Relaxed structures from a DFT study of As on O's site in ZnInGaO4 (R3m)

They can include metastable forms and reference structures, such as a clean host or a free molecule. Learned potentials proposed many of the starting structures, and made any amorphous part.

A periodic cell (AsGa9In9O35Zn9, charge -1), relaxed in r2SCAN:
63
Lattice="-4.966 -8.6013 0 4.966 -8.6013 0 -1.6553 -4.7785 8.5883" pbc="T T T"
Zn -0.013 -5.725 0.016
O -0.01 -15.277 0.544
Zn 0.005 -11.459 0.466
O -3.287 -9.567 0.54
O 3.295 -9.554 0.544
O -1.671 -6.72 0.534
O 1.688 -6.703 0.531
O 0.019 -3.791 0.533
O -1.763 -12.488 0.676
O 1.743 -12.473 0.651
O 0.002 -9.42 0.679
O -0.019 -5.72 2.377
O 0.014 -17.209 2.458
Ga 0.025 -15.291 2.493
O 1.678 -14.352 2.481
O 0.005 -11.466 2.491
O 3.338 -11.476 2.483
Ga -3.307 -9.556 2.504
Ga 3.324 -9.575 2.495
Ga -1.655 -6.69 2.505
Ga 1.643 -6.68 2.471
Ga 0.002 -3.818 2.505
O -1.646 -14.354 2.598
Ga 1.716 -12.456 2.575
Ga -1.706 -12.439 2.573
O -3.334 -11.447 2.561
Ga -0.008 -9.498 2.576
O -1.682 -8.587 2.568
O 1.68 -8.595 2.593
O -1.623 -18.25 4.397
O 0.098 -15.274 4.396
O -4.982 -12.452 4.449
O 1.537 -6.621 4.373
O -1.639 -12.363 4.473
O 1.658 -12.425 4.47
O -3.294 -9.568 4.469
O -0.04 -9.599 4.476
O -1.639 -6.658 4.451
In -1.658 -14.271 5.376
In 1.599 -8.627 5.383
In 0.068 -17.24 5.47
In 1.659 -14.34 5.55
In -3.324 -11.464 5.54
In 3.32 -11.469 5.548
In -1.666 -8.59 5.537
In 0.003 -11.47 5.613
In -0.009 -5.726 5.568
O -3.351 -13.315 6.574
O 0.036 -13.338 6.589
O -4.94 -10.594 6.602
O 1.64 -10.564 6.587
O -1.666 -10.504 6.629
O -3.225 -7.624 6.601
O -0.078 -7.638 6.577
O -1.666 -4.77 6.622
As -1.687 -16.221 6.872
Zn -3.294 -13.387 8.513
Zn -0.012 -13.396 8.528
Zn -4.958 -10.498 8.549
Zn 1.668 -10.486 8.526
Zn -3.317 -7.658 8.548
Zn 0.017 -7.653 8.518
Zn -1.651 -4.779 8.582

A periodic cell (AsGa9In9O35Zn9, charge +1), relaxed in r2SCAN:
63
Lattice="-4.966 -8.6013 0 4.966 -8.6013 0 -1.6553 -4.7785 8.5883" pbc="T T T"
Zn -1.66 -14.341 0.02
Zn 1.657 -8.595 0.021
Zn 0.016 -5.744 0
Zn -0.501 -11.18 0.45
O 0.004 -15.319 0.545
O 3.336 -9.546 0.546
O -1.679 -6.625 0.549
O -0.07 -3.835 0.549
O -3.297 -9.566 0.55
O 1.659 -6.692 0.58
O -1.868 -12.485 0.676
O -0.054 -9.344 0.676
O 1.656 -14.173 2.303
O 3.17 -11.547 2.303
O -0.029 -11.452 2.447
Ga 0.034 -15.256 2.475
O -1.643 -14.357 2.541
O -3.382 -11.477 2.545
Ga -3.274 -9.579 2.483
Ga 3.297 -9.603 2.476
O 1.679 -8.599 2.542
O -1.683 -8.536 2.543
Ga 1.688 -6.707 2.543
Ga -1.665 -6.63 2.508
O 0.04 -5.757 2.549
Ga -0.057 -3.844 2.508
O 0.023 -17.216 2.622
Ga -1.755 -12.465 2.612
Ga -0.014 -9.451 2.612
Ga 1.584 -12.382 2.768
O 0.126 -15.194 4.385
O -5.01 -12.438 4.443
O 3.288 -9.715 4.386
O -3.162 -9.643 4.426
O -1.665 -6.646 4.443
O -3.195 -15.358 4.543
O -1.613 -12.412 4.501
O 0.009 -9.603 4.501
O 1.651 -12.422 4.59
In 0.136 -17.281 5.143
In -1.559 -14.278 5.545
In -3.297 -11.498 5.55
In 1.652 -8.713 5.54
In -1.623 -8.598 5.55
In 0.041 -5.758 5.5
In 1.698 -14.357 5.646
In 3.351 -11.494 5.646
In -0.004 -11.468 5.675
O -3.293 -13.388 6.584
O -4.9 -10.576 6.563
O -1.654 -10.512 6.633
O -3.221 -7.67 6.564
O 0.018 -7.657 6.583
O -1.588 -4.817 6.622
O 0.061 -13.348 6.661
O 1.658 -10.58 6.659
As -1.298 -16.455 7.02
Zn -0.02 -19.07 8.526
O -0.283 -17.037 8.543
Zn 1.607 -16.25 8.526
Zn -3.366 -13.275 8.535
Zn -0.12 -7.652 8.534
Zn -1.641 -4.788 8.558

A periodic cell (AsGa9In9O35Zn9, charge +1, atomic moments summing to 1.5 μB), relaxed in r2SCAN:
63
Lattice="-4.966 -8.6013 0 4.966 -8.6013 0 -1.6553 -4.7785 8.5883" pbc="T T T"
Zn 0.005 -5.733 0.013
O -0.002 -15.286 0.536
Zn -0.024 -11.469 0.536
O -3.308 -9.558 0.517
O 3.31 -9.55 0.538
O -1.663 -6.679 0.535
O -0.017 -3.816 0.54
O -1.719 -12.468 0.631
O 1.686 -12.434 0.609
O 0.004 -9.499 0.616
O 1.679 -6.703 0.557
O 0.021 -17.212 2.543
Ga 0.02 -15.282 2.476
O 1.672 -14.333 2.489
O -3.339 -11.466 2.483
O -0.003 -11.469 2.505
O 3.319 -11.467 2.501
Ga -3.286 -9.568 2.461
Ga 3.313 -9.565 2.479
O -1.665 -8.575 2.476
Ga -1.651 -6.678 2.514
Ga 1.657 -6.691 2.505
O 0.008 -5.733 2.483
Ga -0.008 -3.824 2.517
O -1.651 -14.342 2.579
Ga -1.721 -12.439 2.576
Ga 1.704 -12.447 2.599
Ga -0.021 -9.5 2.571
O 1.656 -8.604 2.565
O -1.648 -18.184 4.429
O 0.052 -15.275 4.416
O -3.207 -9.612 4.418
O -3.327 -15.289 4.463
O -4.96 -12.421 4.471
O 1.651 -12.416 4.49
O -1.654 -12.346 4.471
O -0.069 -9.6 4.469
O -1.648 -6.693 4.469
In 0.129 -17.263 5.254
In -1.629 -14.217 5.391
In 1.551 -8.679 5.397
In 0.002 -5.731 5.546
In 1.666 -14.334 5.555
In -3.316 -11.463 5.583
In -0.005 -11.466 5.611
In 3.318 -11.468 5.556
In -1.662 -8.595 5.582
O -3.314 -13.357 6.589
O 0.025 -13.346 6.59
O -4.958 -10.469 6.57
O -1.664 -10.503 6.636
O 1.639 -10.542 6.588
O -3.334 -7.663 6.573
O -0.02 -7.65 6.593
O -1.65 -4.775 6.598
As -1.652 -16.243 6.896
Zn 0.001 -13.38 8.538
Zn -4.957 -10.499 8.545
Zn 1.657 -10.512 8.537
Zn -3.314 -7.65 8.543
Zn -1.652 -4.776 8.547
Zn -3.312 -13.357 8.551
Zn -0.02 -7.656 8.556

A periodic cell (AsGa9In9O35Zn9, charge +3), relaxed in r2SCAN:
63
Lattice="-4.966 -8.6013 0 4.966 -8.6013 0 -1.6553 -4.7785 8.5883" pbc="T T T"
O 1.631 -12.369 0.063
Zn -3.226 -5.957 0.222
Zn -0.223 -11.38 0.379
O -3.328 -9.522 0.533
O -0.001 -9.516 0.55
O -0.054 -15.297 0.554
O -1.804 -12.413 0.605
O 3.327 -9.521 0.571
O -1.532 -6.728 0.602
O 1.663 -6.691 0.554
O -0.023 -3.82 0.563
O 1.693 -14.232 2.329
Ga -0.03 -15.188 2.449
O 0.027 -11.506 2.403
O 3.207 -11.501 2.412
O -1.695 -14.29 2.531
O -3.38 -11.429 2.527
Ga 3.277 -9.565 2.494
Ga -3.298 -9.545 2.462
Ga -0.028 -9.523 2.535
O -1.663 -8.586 2.502
Ga 1.673 -6.687 2.503
Ga -0.035 -3.804 2.52
Ga -1.758 -12.4 2.556
O 1.63 -8.593 2.574
Ga -1.591 -6.676 2.558
O 0.064 -5.711 2.619
O -0.005 -17.138 2.658
Ga 1.634 -12.417 2.751
O 0.059 -15.015 4.368
O -3.235 -9.583 4.439
O -0.079 -9.637 4.441
O -1.688 -18.216 4.456
O -5.003 -12.346 4.497
O -1.666 -12.313 4.454
O -1.661 -6.647 4.458
O -3.172 -15.35 4.551
O 1.591 -12.423 4.583
In 0.142 -16.996 4.974
In -1.646 -14.191 5.42
In 1.556 -8.697 5.376
In -3.347 -11.418 5.543
In 0.022 -5.723 5.509
In 3.26 -11.496 5.561
In -1.631 -8.577 5.56
In 1.695 -14.299 5.658
In -0.065 -11.463 5.666
O -3.205 -7.588 6.547
O -0.068 -13.426 6.631
O -3.299 -13.35 6.565
O -1.725 -10.488 6.625
O 1.595 -10.509 6.587
O 0.073 -7.648 6.556
O -1.611 -4.759 6.614
O -5.12 -10.535 6.807
As -0.956 -17.487 7.136
Zn -3.313 -13.369 8.535
Zn 3.304 -13.365 8.547
Zn -3.222 -7.58 8.5
Zn -0.081 -7.611 8.522
Zn 0.006 -13.359 8.586
Zn -1.618 -10.484 8.575
Zn 1.617 -10.466 8.552

A periodic cell (AsGa9In9O35Zn9, atomic moments summing to 0.7 μB), relaxed in r2SCAN:
63
Lattice="-4.966 -8.6013 0 4.966 -8.6013 0 -1.6553 -4.7785 8.5883" pbc="T T T"
Zn 0.01 -5.737 0.021
O -0.008 -15.274 0.533
Zn -0.027 -11.444 0.484
O -3.293 -9.564 0.526
O 3.296 -9.553 0.532
O -1.661 -6.694 0.531
O 0.004 -3.81 0.53
O 1.694 -12.445 0.611
O 1.704 -6.711 0.553
O -1.757 -12.5 0.673
O 0.018 -9.42 0.674
O 0.01 -5.735 2.43
O 0.016 -17.208 2.482
Ga 0.039 -15.285 2.47
O 1.69 -14.336 2.472
O 0.002 -11.463 2.499
O 3.334 -11.492 2.468
O -3.341 -11.449 2.526
Ga -3.3 -9.558 2.491
Ga 3.328 -9.587 2.469
O -1.683 -8.576 2.527
Ga -1.645 -6.684 2.512
Ga 1.666 -6.689 2.492
Ga 0.005 -3.828 2.511
O -1.634 -14.35 2.635
Ga -1.712 -12.431 2.571
Ga 1.703 -12.446 2.571
Ga -0.018 -9.494 2.572
O 1.683 -8.603 2.633
O -1.61 -18.257 4.388
O -3.368 -15.256 4.432
O 0.11 -15.279 4.39
O -4.961 -12.447 4.466
O 1.66 -12.422 4.471
O -1.647 -12.334 4.469
O -3.257 -9.584 4.453
O -0.07 -9.602 4.47
O -1.629 -6.678 4.468
In 0.075 -17.245 5.343
In -1.612 -14.234 5.329
In 1.598 -8.683 5.322
In 1.678 -14.335 5.546
In 3.326 -11.484 5.547
In -3.317 -11.459 5.569
In 0.002 -11.465 5.605
In -1.664 -8.594 5.572
In 0.011 -5.735 5.572
O -3.309 -13.344 6.583
O 0.038 -13.344 6.574
O 1.648 -10.55 6.572
O -4.958 -10.511 6.587
O -1.66 -10.504 6.639
O -0.017 -7.661 6.581
O -3.308 -7.647 6.589
O -1.649 -4.779 6.617
As -1.721 -16.202 6.876
Zn -3.293 -13.372 8.541
Zn -0.008 -13.388 8.516
Zn 1.664 -10.492 8.514
Zn 0.006 -7.66 8.542
Zn -6.614 -13.38 8.576
Zn -4.951 -10.494 8.55
Zn -3.316 -7.664 8.553

A periodic cell (AsGa9In9O35Zn9, charge +2, atomic moments summing to 0.6 μB), relaxed in r2SCAN:
63
Lattice="-4.966 -8.6013 0 4.966 -8.6013 0 -1.6553 -4.7785 8.5883" pbc="T T T"
Zn 0.044 -5.759 0.002
O 1.593 -12.383 0.116
Zn -0.779 -11.024 0.368
O -3.283 -9.574 0.533
O -0.002 -15.308 0.559
O 3.325 -9.545 0.559
O 1.695 -6.715 0.56
O -1.647 -6.624 0.573
O -0.057 -3.862 0.574
O -1.933 -12.505 0.662
O -0.068 -9.287 0.658
O 1.647 -14.218 2.396
O 3.203 -11.515 2.4
O -0.044 -11.446 2.352
Ga 0.023 -15.27 2.497
Ga -3.288 -9.57 2.493
Ga 3.304 -9.584 2.497
Ga 1.694 -6.712 2.512
Ga -1.651 -6.641 2.527
Ga -0.043 -3.848 2.528
O 0.021 -17.213 2.605
O -1.642 -14.349 2.589
Ga -1.754 -12.448 2.581
O -3.384 -11.458 2.556
Ga -0.029 -9.466 2.578
O 1.671 -8.606 2.589
O -1.698 -8.544 2.552
O 0.059 -5.766 2.551
Ga 1.573 -12.376 2.682
O 0.062 -15.256 4.45
O -3.183 -9.63 4.446
O -1.654 -18.226 4.45
O -4.991 -12.45 4.461
O -1.608 -12.37 4.471
O -0.025 -9.629 4.469
O -1.643 -6.656 4.459
O -3.184 -15.364 4.557
O 1.619 -12.403 4.555
In 0.136 -17.279 5.238
In -1.587 -14.26 5.425
In 1.622 -8.698 5.42
In -3.29 -11.499 5.55
In -1.618 -8.604 5.548
In 0.033 -5.752 5.527
In 1.7 -14.347 5.601
In 3.343 -11.499 5.602
In 0.007 -11.474 5.677
O -3.25 -13.424 6.571
O -0.003 -13.423 6.624
O -4.91 -10.602 6.572
O -1.639 -10.521 6.635
O 1.69 -10.487 6.623
O 0.07 -7.676 6.57
O -3.203 -7.648 6.57
O -1.616 -4.8 6.625
As -1.083 -16.586 7.332
Zn -3.384 -13.231 8.516
Zn -4.953 -10.58 8.536
Zn -0.17 -7.658 8.515
Zn -3.246 -7.619 8.533
Zn -3.302 -19.115 8.583
Zn 0.004 -13.389 8.584
Zn -1.65 -4.781 8.567

A periodic cell (AsGa9In9O35Zn9, charge +5), relaxed in r2SCAN:
63
Lattice="-4.966 -8.6013 0 4.966 -8.6013 0 -1.6553 -4.7785 8.5883" pbc="T T T"
Zn -3.265 -5.973 0.21
Zn -1.428 -2.789 0.209
O 1.667 -12.429 0.281
Zn -0.223 -11.34 0.345
O -0.056 -15.293 0.518
O -1.716 -12.442 0.539
O -3.308 -9.56 0.479
O -0.016 -9.496 0.538
O 3.286 -9.508 0.517
O -1.573 -6.709 0.619
O 1.624 -6.673 0.586
O 0.054 -3.888 0.618
Ga -0.048 -15.184 2.428
O 1.646 -14.249 2.398
O 0.041 -11.492 2.388
O 3.23 -11.502 2.4
Ga -3.235 -9.6 2.371
Ga 3.197 -9.568 2.428
O -0.017 -17.191 2.502
Ga -1.702 -12.411 2.535
O -3.334 -11.473 2.506
Ga -0.033 -9.523 2.535
O -1.661 -8.58 2.508
Ga 1.634 -6.677 2.531
O -1.701 -14.302 2.551
O 1.605 -8.579 2.551
Ga -1.654 -6.686 2.59
Ga -0.003 -3.826 2.589
Ga 1.633 -12.411 2.773
O -0.004 -5.733 2.774
O -0.009 -15.177 4.428
O -1.624 -12.32 4.444
O -3.218 -9.611 4.39
O -0.071 -9.636 4.445
O 3.214 -9.603 4.43
In 0.019 -17.207 4.617
O -3.206 -15.351 4.573
O 1.612 -12.398 4.607
O -5.025 -12.271 4.551
O -1.819 -6.716 4.552
In -1.676 -14.184 5.412
In 1.517 -8.657 5.414
In -3.298 -11.444 5.524
In -1.669 -8.624 5.523
In -0.034 -5.715 5.503
In 1.61 -14.306 5.653
In -0.039 -11.446 5.659
In 3.264 -11.445 5.652
O -3.331 -13.342 6.548
O -0.041 -7.647 6.549
O -0.081 -13.421 6.617
O -1.724 -10.471 6.615
O 1.652 -10.422 6.616
O -1.671 -4.769 6.611
O -4.997 -10.192 6.739
O -3.613 -7.781 6.735
As -0.253 -17.063 7.166
Zn -3.314 -13.348 8.508
Zn -0.032 -7.662 8.511
Zn -1.652 -4.78 8.548
Zn -0.039 -13.323 8.574
Zn -1.652 -10.518 8.561
Zn 1.585 -10.508 8.574

A periodic cell (AsGa9In9O35Zn9, charge +4, atomic moments summing to 0.7 μB), relaxed in r2SCAN:
63
Lattice="-4.966 -8.6013 0 4.966 -8.6013 0 -1.6553 -4.7785 8.5883" pbc="T T T"
O 1.569 -12.392 0.11
Zn -3.229 -6.02 0.247
Zn -0.232 -11.289 0.402
O -0.058 -15.307 0.542
O -3.311 -9.534 0.511
O -1.741 -12.408 0.551
O 0.018 -9.456 0.571
O 3.319 -9.532 0.553
O -1.529 -6.722 0.615
O 1.657 -6.679 0.564
O -0.043 -3.812 0.552
Ga -0.038 -15.199 2.449
O 1.672 -14.24 2.356
O 0.037 -11.482 2.404
O 3.202 -11.493 2.427
Ga -3.266 -9.573 2.43
O -1.688 -14.284 2.513
Ga -1.723 -12.401 2.539
O -3.356 -11.461 2.476
Ga 3.283 -9.562 2.477
O -1.658 -8.582 2.507
Ga 1.666 -6.669 2.513
Ga -0.035 -3.803 2.517
O 0.017 -17.158 2.622
Ga -0.017 -9.501 2.558
O 1.65 -8.582 2.613
Ga -1.603 -6.678 2.575
O 0.045 -5.707 2.64
Ga 1.626 -12.417 2.763
O 0.009 -15.076 4.396
O -1.632 -12.311 4.44
O -3.211 -9.628 4.413
O -1.635 -18.171 4.479
O -4.992 -12.324 4.499
O -0.079 -9.632 4.457
O -1.699 -6.663 4.485
O -3.181 -15.32 4.555
O 1.587 -12.421 4.595
In 0.155 -17.063 4.892
In 1.548 -8.663 5.342
In -1.649 -14.166 5.423
In 3.267 -11.502 5.544
In -3.303 -11.443 5.525
In 0.007 -5.718 5.513
In -1.657 -8.583 5.574
In 1.664 -14.321 5.664
In -0.044 -11.446 5.677
O -3.375 -7.671 6.522
O 0.043 -7.648 6.549
O -0.062 -13.409 6.63
O -3.304 -13.343 6.566
O -1.715 -10.487 6.63
O 1.663 -10.45 6.583
O -1.633 -4.764 6.607
O -5.092 -10.471 6.802
As -0.932 -17.518 7.195
Zn -3.308 -13.358 8.533
Zn -3.247 -7.587 8.51
Zn -0.071 -7.634 8.519
Zn -1.656 -4.783 8.543
Zn 0.018 -13.337 8.579
Zn -1.626 -10.482 8.579
Zn 1.606 -10.484 8.559

A periodic cell (AsGa9In9O35Zn9, charge -1), relaxed in r2SCAN:
63
Lattice="-4.966 -8.6013 0 4.966 -8.6013 0 -1.6553 -4.7785 8.5883" pbc="T T T"
Zn -0.024 -5.721 0.033
As 1.693 -12.454 0.301
O 1.678 -6.702 0.526
O -0.035 -15.355 0.593
O -1.739 -12.429 0.59
O -3.315 -9.554 0.563
O -0.035 -9.483 0.589
O 3.346 -9.498 0.594
O -1.647 -6.784 0.576
O 0.085 -3.783 0.577
O -0.002 -5.732 2.388
O 0.021 -17.214 2.516
O -1.648 -14.328 2.526
Ga -1.658 -12.413 2.547
Ga -0.009 -9.556 2.548
O 1.654 -8.608 2.525
Ga -1.652 -6.704 2.525
Ga 1.655 -6.687 2.496
Ga 0.015 -3.816 2.525
Ga -0.006 -15.319 2.562
Ga 1.642 -12.415 2.598
O -3.3 -11.443 2.583
O -0.074 -11.423 2.619
Ga -3.319 -9.55 2.566
Ga 3.332 -9.535 2.562
O -1.669 -8.621 2.582
O 1.649 -14.421 2.741
O 3.382 -11.419 2.743
O -3.349 -15.268 4.431
O -1.635 -18.077 4.514
O -0.057 -15.349 4.514
O -4.913 -12.519 4.454
O -1.644 -12.43 4.509
O 1.61 -12.397 4.502
O 0.013 -9.56 4.51
O -3.337 -9.538 4.52
O -1.547 -6.687 4.455
In 1.662 -14.339 5.404
In 3.318 -11.47 5.401
In -1.669 -14.326 5.502
In -3.299 -11.479 5.487
In -1.638 -8.604 5.491
In 1.643 -8.591 5.503
In -0.006 -11.463 5.624
In 0.009 -5.737 5.58
In -0.012 -17.196 5.718
O -4.983 -10.652 6.489
O -3.199 -7.558 6.494
O -1.788 -16.166 6.551
O -3.309 -13.378 6.61
O 0.012 -13.404 6.601
O -1.673 -10.5 6.637
O 1.683 -10.508 6.601
O 0.002 -7.644 6.611
O -1.671 -4.766 6.576
Zn -4.978 -10.846 8.436
Zn -3.035 -7.475 8.444
Zn -1.895 -16.108 8.511
Zn -1.658 -4.78 8.538
Zn -3.277 -19.102 8.564
Zn -4.948 -16.218 8.555
Zn -3.325 -13.411 8.555
Zn 0.006 -13.413 8.565

A periodic cell (AsGa9In9O35Zn9, charge +1), relaxed in r2SCAN:
63
Lattice="-4.966 -8.6013 0 4.966 -8.6013 0 -1.6553 -4.7785 8.5883" pbc="T T T"
Zn -4.943 -8.62 0.009
Zn -3.372 -5.906 0.011
Zn -0.028 -5.717 0.015
Zn -1.557 -2.737 0.01
As 1.245 -12.201 0.409
O -1.797 -12.39 0.54
O -3.282 -9.574 0.547
O -0.096 -9.458 0.539
O 1.661 -6.693 0.516
O -0.06 -15.356 0.588
O 3.332 -9.48 0.588
O -1.679 -6.692 0.577
O -0.019 -3.8 0.576
O 0.239 -11.607 2.255
O -0.003 -5.729 2.444
O 0.04 -17.227 2.529
Ga 0.019 -15.322 2.542
O -1.63 -14.332 2.519
Ga -1.617 -12.429 2.467
Ga -3.284 -9.572 2.535
Ga 0.025 -9.588 2.467
Ga 3.346 -9.559 2.541
O 1.667 -8.623 2.52
Ga 1.656 -6.689 2.458
O 1.699 -14.401 2.58
O -3.273 -11.471 2.564
O 3.385 -11.474 2.58
O -1.632 -8.632 2.562
Ga -1.617 -6.735 2.556
Ga 0.057 -3.83 2.555
Ga 1.861 -12.545 2.806
O -3.35 -15.266 4.381
O -1.526 -12.36 4.402
O 0.011 -9.701 4.402
O -1.618 -18.199 4.475
O 0.054 -15.302 4.475
O -4.94 -12.441 4.503
O -3.309 -9.557 4.492
O -1.625 -6.703 4.503
O 1.692 -12.445 4.622
In -1.639 -14.306 5.365
In 1.64 -8.628 5.364
In -0.003 -17.199 5.545
In -3.269 -11.464 5.499
In -1.636 -8.639 5.5
In 0.025 -5.747 5.54
In 1.679 -14.381 5.622
In 3.363 -11.464 5.623
In 0.029 -11.482 5.688
O -1.764 -16.18 6.38
O -3.257 -13.382 6.552
O -0.019 -13.427 6.611
O -4.918 -10.513 6.636
O -1.649 -10.515 6.628
O 1.689 -10.468 6.612
O -3.283 -7.683 6.631
O 0.031 -7.688 6.552
O -1.611 -4.802 6.641
Zn -2.273 -15.893 8.188
Zn -3.377 -13.293 8.507
Zn -0.117 -7.632 8.506
Zn -3.294 -19.085 8.57
Zn -0.016 -13.407 8.569

A periodic cell (AsGa9In9O35Zn9, charge +3), relaxed in r2SCAN:
63
Lattice="-4.966 -8.6013 0 4.966 -8.6013 0 -1.6553 -4.7785 8.5883" pbc="T T T"
Zn 1.65 -8.607 0.05
Zn 3.314 -5.788 0.049
Zn -0.608 -11.068 0.083
Zn -1.078 -2.497 0.122
O 0.077 -15.241 0.579
O -1.719 -12.471 0.575
O -3.297 -9.603 0.556
O -0.119 -9.349 0.576
O 3.442 -9.343 0.591
O 1.638 -6.683 0.577
O -1.73 -6.614 0.578
O 0.054 -3.905 0.59
O 0.073 -11.495 2.324
O 3.235 -11.505 2.321
Ga 0.036 -15.259 2.529
O -1.643 -14.366 2.525
O 1.657 -14.199 2.483
O -3.308 -11.514 2.54
Ga -3.269 -9.598 2.5
Ga -0.017 -9.533 2.547
Ga 3.295 -9.545 2.516
O 1.644 -8.627 2.469
Ga -1.699 -6.677 2.549
Ga 1.664 -6.723 2.536
Ga -1.644 -12.461 2.563
O -1.668 -8.576 2.563
O -0.008 -5.805 2.624
Ga 0 -3.889 2.562
O 0.036 -17.211 2.674
Ga 1.649 -12.374 2.824
O 3.218 -9.666 4.436
O -3.224 -15.403 4.535
O 0.041 -15.304 4.51
O -1.573 -12.442 4.479
O 0.016 -9.666 4.466
O -3.205 -9.638 4.452
O -0.062 -3.867 4.461
O 1.644 -12.422 4.645
O -1.767 -6.755 4.551
In 0.004 -17.353 5.13
In -1.627 -14.348 5.535
In -3.295 -11.551 5.501
In -1.62 -8.689 5.504
In 1.635 -8.698 5.54
In -0.002 -5.798 5.49
In 1.638 -14.366 5.653
In -0.011 -11.496 5.712
In 3.322 -11.527 5.667
O -4.929 -10.564 6.467
O -3.312 -13.454 6.575
O -1.687 -10.535 6.626
O -0.008 -7.707 6.59
O -1.632 -4.875 6.639
O -0.017 -13.447 6.67
O 1.675 -10.514 6.676
O -1.417 -16.373 6.771
O -3.55 -7.784 6.803
As -0.015 -16.628 8.028
Zn 0.003 -19.017 8.482
Zn -3.418 -13.221 8.52
Zn -0.015 -7.697 8.548
Zn -6.476 -13.25 8.557
Zn -1.681 -10.584 8.578

A periodic cell (AsGa9In9O35Zn9, atomic moments summing to 0.7 μB), relaxed in r2SCAN:
63
Lattice="-4.966 -8.6013 0 4.966 -8.6013 0 -1.6553 -4.7785 8.5883" pbc="T T T"
Zn -0.024 -5.72 0.036
As 1.643 -12.424 0.321
O 1.662 -6.693 0.537
O -0.054 -15.368 0.602
O -1.735 -12.437 0.572
O -3.302 -9.562 0.559
O -0.025 -9.479 0.57
O 3.346 -9.472 0.603
O -1.69 -6.716 0.578
O 0.007 -3.778 0.577
O -0.002 -5.73 2.406
O 0.031 -17.219 2.534
O -1.646 -14.329 2.522
Ga -1.651 -12.42 2.549
O -3.297 -11.46 2.549
O -0.038 -11.442 2.504
Ga 0.002 -9.556 2.549
O -1.653 -8.613 2.545
O 1.657 -8.607 2.526
Ga -1.649 -6.701 2.548
Ga 1.656 -6.687 2.509
Ga 0.015 -3.818 2.548
Ga -0.004 -15.323 2.568
Ga 1.676 -12.433 2.647
Ga -3.306 -9.557 2.559
Ga 3.337 -9.535 2.569
O 1.654 -14.414 2.725
O 3.379 -11.425 2.72
O -3.334 -15.275 4.446
O -1.634 -18.096 4.516
O -0.044 -15.34 4.515
O -4.911 -12.505 4.476
O -1.613 -12.417 4.498
O 1.615 -12.397 4.526
O -3.307 -9.556 4.507
O 0.015 -9.594 4.498
O -1.555 -6.697 4.477
In 1.668 -14.346 5.436
In 3.327 -11.472 5.439
In -1.657 -14.326 5.503
In -3.28 -11.484 5.499
In -1.626 -8.616 5.504
In 1.649 -8.601 5.501
In 0.004 -17.202 5.649
In 0.022 -5.744 5.589
In 0.005 -11.467 5.659
O -4.958 -10.621 6.512
O -3.213 -7.593 6.516
O -1.752 -16.189 6.566
O -3.289 -13.379 6.62
O 0.017 -13.413 6.61
O -1.666 -10.504 6.648
O 1.696 -10.506 6.613
O 0.014 -7.661 6.619
O -1.66 -4.773 6.586
Zn -5.04 -10.849 8.439
Zn -3.062 -7.416 8.444
Zn -2.023 -16.032 8.466
Zn -1.641 -4.79 8.545
Zn -3.293 -19.119 8.573
Zn -3.331 -13.36 8.571
Zn 0.014 -13.388 8.569
Zn -0.026 -7.638 8.569

A periodic cell (AsGa9In9O35Zn9, charge +2, atomic moments summing to 0.7 μB), relaxed in r2SCAN:
63
Lattice="-4.966 -8.6013 0 4.966 -8.6013 0 -1.6553 -4.7785 8.5883" pbc="T T T"
Zn -1.639 -14.312 0.008
Zn -4.92 -8.632 0.021
Zn 1.642 -8.627 0.007
Zn -0.028 -5.719 0.007
As 1.137 -12.131 0.338
O -1.784 -12.371 0.538
O -3.254 -9.592 0.543
O -0.109 -9.477 0.538
O 1.652 -6.688 0.517
O -0.039 -15.36 0.575
O 3.347 -9.493 0.574
O -1.69 -6.657 0.575
O -0.051 -3.81 0.575
O 0.3 -11.641 2.185
O 0.043 -17.227 2.534
Ga 0.028 -15.309 2.52
O -1.629 -14.334 2.494
O 1.691 -14.291 2.475
Ga -1.633 -12.437 2.472
O 3.289 -11.52 2.476
Ga -3.273 -9.579 2.521
Ga 0.024 -9.57 2.471
Ga 3.339 -9.572 2.519
O 1.668 -8.623 2.495
Ga 1.659 -6.691 2.463
O 0.004 -5.734 2.478
O -3.294 -11.489 2.552
O -1.629 -8.605 2.55
Ga -1.631 -6.702 2.551
Ga 0.022 -3.835 2.551
Ga 1.809 -12.512 2.962
O -3.305 -15.293 4.401
O -1.502 -12.36 4.391
O 0.022 -9.721 4.391
O -1.618 -18.232 4.454
O 0.082 -15.286 4.454
O -4.977 -12.418 4.493
O -3.275 -9.576 4.464
O -1.663 -6.682 4.492
O 1.683 -12.439 4.736
In -1.612 -14.311 5.373
In 1.657 -8.648 5.372
In 0.034 -17.221 5.463
In -3.264 -11.474 5.482
In -1.625 -8.637 5.482
In 0.028 -5.749 5.507
In 1.681 -14.39 5.703
In 0.014 -11.475 5.748
In 3.371 -11.461 5.704
O -1.698 -16.221 6.45
O -3.25 -13.404 6.548
O 0.054 -7.684 6.548
O -0.037 -13.439 6.641
O -4.894 -10.498 6.624
O -1.66 -10.507 6.624
O 1.69 -10.447 6.641
O -3.284 -7.712 6.62
O -1.581 -4.82 6.657
Zn -2.477 -15.776 8.134
Zn -3.385 -13.244 8.508
Zn -0.16 -7.651 8.507
Zn -5.032 -10.639 8.583
Zn -3.242 -7.53 8.58
